Monoclinic Cd2Hg3SSeTe3 from first principles

This crystal was built from Cd5SSeTe3 (Cm; itself made from CdTe by substitution) by replacing 60% of the Cd by Hg in an ordered pattern.

Method
We optimised the atoms and lattice with plane-wave r2SCAN in our DFT code, keeping the symmetry. We then ran the hybrid HSE06 (VASP) on the result. For comparison we relaxed it with PBEsol (our DFT code).

Computing times, on virtual CPUs of a shared AMD EPYC server
Method | k-points | One run
r2SCAN (our DFT code) | 6×4×6 | 3.9 min on 2 CPUs
PBEsol (our DFT code) | 6×4×6 | 2.5 min on 1 CPU
MS-PBEl (VASP) | 6×4×6 | not given
TPSS (VASP) | 6×4×6 | not given
HSE06 (VASP) | 3×3×3 | not given
HISS (our DFT code) | 4×3×4 | 97 s on 4 CPUs
One run is the wall time to compute the 10-atom cell from scratch, at fixed geometry with those k-points, plus any analysis of its bands, orbitals and charges, which differs between methods. Semilocal runs correct the energies, forces and stresses of HISS (our DFT code) for a coarse k-mesh, and a single run's time leaves them out.

Spin-orbit coupling is left out of the properties listed below, though the crystal holds Hg and Te. The formation energy's elemental references include the S8 molecule.

Properties
Band gap (eV): r2SCAN gives 0.00, HSE06 gives 0.25, PBEsol gives 0.00
Formation energy (eV/atom): r2SCAN gives −0.379, PBEsol gives −0.278
Volume per atom (Å³): r2SCAN gives 31.97, PBEsol gives 31.08
Bulk modulus (GPa): PBEsol gives 45
Shear modulus (GPa): PBEsol gives 14

It has no band gap in r2SCAN. The hybrid HISS in our DFT code disagrees on the band gap, giving 0.59 eV.

Stability
At 0 K, r2SCAN finds no imaginary vibration at the zone centre.

Structure
data_Cd2Hg3SSeTe3
_symmetry_space_group_name_H-M 'Cm'
_symmetry_Int_Tables_number 8
_cell_length_a 23.373
_cell_length_b 4.496
_cell_length_c 6.316
_cell_angle_alpha 90
_cell_angle_beta 105.56
_cell_angle_gamma 90
loop_
_atom_site_label
_atom_site_fract_x
_atom_site_fract_y
_atom_site_fract_z
S1 0.7039 0 0.95
Se1 0.2951 0 0.5426
Hg1 0.998 0 0.0225
Cd1 0.6107 0 0.629
Hg2 0.2046 0 0.1701
Cd2 0.7898 0 0.7679
Hg3 0.3972 0 0.416
Te1 0.8912 0 0.1407
Te2 0.5028 0 0.7556
Te3 0.1067 0 0.3557